Relaxed structures: In8As5Sb3

In In8As5Sb3, one In atom in 16 (site 8 of 8) was replaced by Ti, Ga or Cd. All runs used one cell of 32 atoms, in which the atoms and the lattice relaxed.

In8As5Sb3 (Pm), relaxed in r2SCAN:
{"group": "Pm", "cell": {"a": 6.27, "b": 4.438, "c": 17.774, "beta": 90.01}, "sites": [["As", "1a", 0.0003, 0, 0.5069], ["As", "1a", 0.0029, 0, 0.7451], ["As", "1a", 0.9963, 0, 0.2557], ["As", "1b", 0.4989, 0.5, 0.8641], ["As", "1b", 0.502, 0.5, 0.6284], ["In", "1a", 0.2295, 0, 0.3808], ["In", "1a", 0.2307, 0, 0.1321], ["In", "1a", 0.2609, 0, 0.864], ["In", "1a", 0.261, 0, 0.6255], ["In", "1b", 0.7306, 0.5, 0.9879], ["In", "1b", 0.7612, 0.5, 0.5106], ["In", "1b", 0.762, 0.5, 0.7468], ["In", "1b", 0.7621, 0.5, 0.2524], ["Sb", "1a", 0.0014, 0, 0.9945], ["Sb", "1b", 0.4997, 0.5, 0.1242], ["Sb", "1b", 0.5006, 0.5, 0.3811]]}

In8As5Sb3 (Pm), relaxed in PBEsol:
{"group": "Pm", "cell": {"a": 6.242, "b": 4.42, "c": 17.684, "beta": 90.01}, "sites": [["As", "1a", 0.0027, 0, 0.7451], ["As", "1a", 0.996, 0, 0.2558], ["As", "1a", 0, 0, 0.5069], ["As", "1b", 0.4985, 0.5, 0.8641], ["As", "1b", 0.5016, 0.5, 0.6284], ["In", "1a", 0.2297, 0, 0.3808], ["In", "1a", 0.231, 0, 0.1322], ["In", "1a", 0.2608, 0, 0.8641], ["In", "1a", 0.2612, 0, 0.6254], ["In", "1b", 0.731, 0.5, 0.9878], ["In", "1b", 0.7613, 0.5, 0.5106], ["In", "1b", 0.7619, 0.5, 0.2523], ["In", "1b", 0.7623, 0.5, 0.7468], ["Sb", "1a", 0.0017, 0, 0.9947], ["Sb", "1b", 0.4999, 0.5, 0.124], ["Sb", "1b", 0.5006, 0.5, 0.3811]]}

In8As5Sb3 (Pm), relaxed in HSE06:
{"group": "Pm", "cell": {"a": 6.267, "b": 4.434, "c": 17.77, "beta": 90.01}, "sites": [["As", "1a", 0.4991, 0, 0.8646], ["As", "1a", 0.5022, 0, 0.6283], ["As", "1b", 0.0005, 0.5, 0.5066], ["As", "1b", 0.003, 0.5, 0.7453], ["As", "1b", 0.9966, 0.5, 0.2555], ["In", "1a", 0.7311, 0, 0.9883], ["In", "1a", 0.7607, 0, 0.5103], ["In", "1a", 0.7613, 0, 0.747], ["In", "1a", 0.7618, 0, 0.2523], ["In", "1b", 0.2299, 0.5, 0.3805], ["In", "1b", 0.2312, 0.5, 0.1319], ["In", "1b", 0.2604, 0.5, 0.6254], ["In", "1b", 0.2604, 0.5, 0.8643], ["Sb", "1a", 0.4998, 0, 0.1242], ["Sb", "1a", 0.5007, 0, 0.3809], ["Sb", "1b", 0.0014, 0.5, 0.9947]]}

Ti substituting for In (site 8 of 8) in In8As5Sb3 (Pm), 1 in 16, spin-polarized, relaxed in r2SCAN:
32
Lattice="-6.2575 4.4328 0.001 6.2575 4.4328 -0.001 0.0028 -4.4328 -17.7002" pbc="T T T"
Sb 0.004 4.433 -17.616
In 1.679 -2.195 -17.472
In 1.679 2.195 -17.472
Sb -0.073 0 -17.445
In 4.63 0 -15.309
As -3.055 2.152 -15.309
As 3.203 2.28 -15.31
Ti -1.671 0 -15.211
In 1.507 -2.22 -13.259
As -0.023 0 -13.299
In 1.507 2.22 -13.259
As -0.014 4.433 -13.195
In -1.634 0 -11.125
As -3.141 2.219 -11.14
As 3.117 2.214 -11.141
In -1.627 4.433 -11.071
In 1.494 2.22 -9.05
As -0.002 0 -9.018
In -4.763 2.212 -9.05
As -0.006 4.433 -8.957
In -1.439 0 -6.771
Sb -3.135 2.217 -6.748
Sb 3.122 2.216 -6.749
In -1.436 4.433 -6.706
As 0.021 0 -4.547
In 1.486 2.216 -4.462
As 0.016 4.433 -4.473
In 1.486 6.65 -4.462
In 4.81 4.433 -2.352
In -1.439 4.433 -2.256
Sb -3.129 2.213 -2.185
Sb 3.129 2.22 -2.186

Ti substituting for In (site 8 of 8) in In8As5Sb3 (Pm), 1 in 16, spin-polarized, relaxed in PBEsol:
32
Lattice="-6.2089 4.4195 0.004 6.2089 4.4195 -0.004 0.0114 -4.4195 -17.6369" pbc="T T T"
Sb 0.007 4.419 -17.56
In 1.685 -2.205 -17.397
Sb -0.062 0 -17.37
In 1.685 2.205 -17.397
In 4.604 0 -15.256
Ti -1.642 0 -15.185
As -2.992 2.123 -15.24
As 3.216 2.296 -15.244
As -0.032 0 -13.286
In 1.498 -2.218 -13.211
In 1.498 2.218 -13.211
As -0.006 4.419 -13.144
In -1.62 0 -11.102
As -3.113 2.215 -11.096
As 3.096 2.204 -11.1
In -1.613 4.419 -11.028
As -0.004 0 -8.997
In -4.73 2.206 -9.013
In 1.479 2.213 -9.017
As -0.005 4.419 -8.921
In -1.43 0 -6.757
Sb -3.113 2.211 -6.72
Sb 3.096 2.208 -6.724
In -1.425 4.419 -6.679
As 0.021 0 -4.54
As 0.018 4.419 -4.453
In 1.474 2.207 -4.442
In 1.474 6.632 -4.442
In 4.772 4.419 -2.357
Sb -3.104 2.207 -2.166
Sb 3.105 2.212 -2.17
In -1.421 4.419 -2.243

Ga substituting for In (site 8 of 8) in In8As5Sb3 (Pm), 1 in 16, relaxed in r2SCAN:
32
Lattice="-6.2391 4.4182 0.0016 6.2391 4.4182 -0.0016 0.0047 -4.4182 -17.7114" pbc="T T T"
Sb -0.006 4.418 -17.626
Sb -0.028 0 -17.458
In 1.697 -2.217 -17.45
In 1.697 2.217 -17.45
Ga -1.604 0 -15.288
In 4.625 0 -15.309
As -3.01 2.104 -15.301
As 3.229 2.314 -15.303
In 1.494 -2.214 -13.282
As -0.056 0 -13.334
In 1.494 2.214 -13.282
As -0.014 4.418 -13.196
In -1.631 0 -11.156
As -3.145 2.215 -11.155
As 3.094 2.204 -11.157
In -1.631 4.418 -11.076
In -4.755 2.209 -9.057
In 1.484 2.21 -9.059
As -0.016 0 -9.031
As -0.013 4.418 -8.962
In -1.436 0 -6.78
Sb -3.136 2.209 -6.751
Sb 3.103 2.209 -6.752
In -1.434 4.418 -6.709
As 0.013 0 -4.551
In 1.48 2.211 -4.46
As 0.005 4.418 -4.47
In 1.48 6.626 -4.46
In 4.794 4.418 -2.355
Sb -3.131 2.208 -2.173
Sb 3.108 2.211 -2.175
In -1.428 4.418 -2.237

Ga substituting for In (site 8 of 8) in In8As5Sb3 (Pm), 1 in 16, relaxed in PBEsol:
32
Lattice="-6.2098 4.4009 0.0019 6.2098 4.4009 -0.0019 0.0054 -4.4009 -17.6207" pbc="T T T"
Sb -0.008 4.401 -17.541
In 1.687 -2.208 -17.357
Sb -0.03 0 -17.37
In 1.687 2.208 -17.357
Ga -1.601 0 -15.211
In 4.603 0 -15.234
As -2.992 2.101 -15.222
As 3.217 2.3 -15.224
As -0.053 0 -13.265
In 1.486 -2.204 -13.215
In 1.486 2.204 -13.215
As -0.014 4.401 -13.129
In -1.622 0 -11.1
As -3.127 2.205 -11.1
As 3.083 2.196 -11.102
In -1.624 4.401 -11.018
As -0.013 0 -8.985
In -4.733 2.199 -9.012
In 1.477 2.201 -9.014
As -0.011 4.401 -8.914
In -1.427 0 -6.747
Sb -3.122 2.201 -6.715
Sb 3.088 2.2 -6.717
In -1.425 4.401 -6.673
As 0.017 0 -4.53
In 1.472 2.202 -4.434
As 0.008 4.401 -4.446
In 1.472 6.6 -4.434
In 4.77 4.401 -2.349
Sb -3.115 2.2 -2.158
Sb 3.094 2.201 -2.16
In -1.421 4.401 -2.226

Ga substituting for In (site 8 of 8) in In8As5Sb3 (Pm), 1 in 16, relaxed in HSE06:
32
Lattice="-6.2369 4.4143 0.0013 6.2369 4.4143 -0.0013 0.0036 -4.4143 -17.7065" pbc="T T T"
Sb -0.005 4.414 -17.623
In 1.691 -2.213 -17.456
Sb -0.031 0 -17.467
In 1.691 2.213 -17.456
Ga -1.603 0 -15.292
In 4.624 0 -15.312
As -3.017 2.108 -15.307
As 3.22 2.306 -15.308
In 1.498 -2.211 -13.278
As -0.057 0 -13.326
In 1.498 2.211 -13.278
As -0.015 4.414 -13.198
In -1.625 0 -11.147
As -3.145 2.211 -11.149
As 3.092 2.203 -11.15
In -1.627 4.414 -11.073
As -0.017 0 -9.018
In -4.75 2.207 -9.048
In 1.487 2.207 -9.049
As -0.014 4.414 -8.956
In -1.437 0 -6.769
Sb -3.134 2.207 -6.744
Sb 3.102 2.207 -6.745
In -1.436 4.414 -6.704
As 0.012 0 -4.542
In 1.48 2.208 -4.456
As 0.004 4.414 -4.469
In 1.48 6.62 -4.456
In 4.789 4.414 -2.349
Sb -3.129 2.206 -2.175
Sb 3.108 2.208 -2.177
In -1.432 4.414 -2.24

Cd substituting for In (site 8 of 8) in In8As5Sb3 (Pm), 1 in 16, relaxed in r2SCAN:
32
Lattice="-6.2622 4.4247 -0.0087 6.2622 4.4247 0.0087 -0.0247 -4.4247 -17.7877" pbc="T T T"
Sb -0.091 0 -17.68
Sb -0.032 4.425 -17.662
In 1.65 -2.176 -17.543
In 1.65 2.176 -17.543
In 4.546 0 -15.35
As -3.157 2.207 -15.383
As 3.106 2.218 -15.375
Cd -1.681 0 -15.346
In 1.464 -2.182 -13.3
As -0.048 0 -13.261
In 1.464 2.182 -13.3
As -0.029 4.425 -13.283
As -3.148 2.205 -11.2
As 3.114 2.22 -11.191
In -1.643 4.425 -11.164
In -1.618 0 -11.14
In -4.759 2.214 -9.111
In 1.503 2.211 -9.102
As -0.009 0 -9.003
As -0.009 4.425 -9.041
In -1.417 0 -6.759
Sb -3.147 2.212 -6.788
Sb 3.115 2.213 -6.779
In -1.419 4.425 -6.797
As 0.017 4.425 -4.568
As 0.012 0 -4.524
In 1.499 2.211 -4.474
In 1.499 6.638 -4.474
In -1.414 4.425 -2.343
In 4.818 4.425 -2.297
Sb -3.138 2.222 -2.199
Sb 3.124 2.203 -2.19

Cd substituting for In (site 8 of 8) in In8As5Sb3 (Pm), 1 in 16, relaxed in PBEsol:
32
Lattice="-6.2304 4.4061 -0.0081 6.2304 4.4061 0.0081 -0.023 -4.4061 -17.7097" pbc="T T T"
Sb -0.099 0 -17.593
Sb -0.031 4.406 -17.586
In 1.642 -2.165 -17.464
In 1.642 2.165 -17.464
Cd -1.673 0 -15.28
In 4.524 0 -15.285
As -3.131 2.189 -15.315
As 3.099 2.217 -15.307
In 1.456 -2.173 -13.243
As -0.053 0 -13.215
In 1.456 2.173 -13.243
As -0.026 4.406 -13.228
As -3.13 2.195 -11.154
In -1.61 0 -11.092
As 3.101 2.211 -11.146
In -1.635 4.406 -11.116
In -4.735 2.205 -9.071
In 1.495 2.201 -9.063
As -0.008 0 -8.964
As -0.008 4.406 -9.002
Sb -3.132 2.202 -6.757
In -1.411 4.406 -6.768
In -1.409 0 -6.729
Sb 3.098 2.204 -6.749
As 0.013 0 -4.503
In 1.494 2.202 -4.451
As 0.019 4.406 -4.547
In 1.494 6.61 -4.451
In -1.405 4.406 -2.333
In 4.794 4.406 -2.289
Sb -3.123 2.212 -2.182
Sb 3.108 2.194 -2.174

Cd substituting for In (site 8 of 8) in In8As5Sb3 (Pm), 1 in 16, relaxed in HSE06:
32
Lattice="-6.2725 4.4108 -0.0023 6.2725 4.4108 0.0023 -0.0064 -4.4108 -17.7988" pbc="T T T"
Sb -0.084 0 -17.698
Sb -0.026 4.411 -17.678
In 1.69 -2.166 -17.567
In 1.69 2.166 -17.567
Cd -1.667 0 -15.352
In 4.572 0 -15.361
As -3.158 2.203 -15.385
As 3.115 2.207 -15.383
In 1.477 -2.173 -13.302
As -0.041 0 -13.258
In 1.477 2.173 -13.302
As -0.021 4.411 -13.285
As -3.147 2.198 -11.195
As 3.126 2.213 -11.192
In -1.634 4.411 -11.163
In -1.61 0 -11.137
In -4.758 2.208 -9.104
In 1.514 2.203 -9.102
As 0 0 -9
As 0 4.411 -9.04
In -1.422 0 -6.764
Sb -3.14 2.205 -6.787
Sb 3.133 2.206 -6.784
In -1.424 4.411 -6.804
As 0.027 4.411 -4.576
As 0.021 0 -4.531
In 1.511 2.204 -4.491
In 1.511 6.617 -4.491
In -1.402 4.411 -2.358
In 4.839 4.411 -2.317
Sb -3.141 2.215 -2.203
Sb 3.132 2.196 -2.2
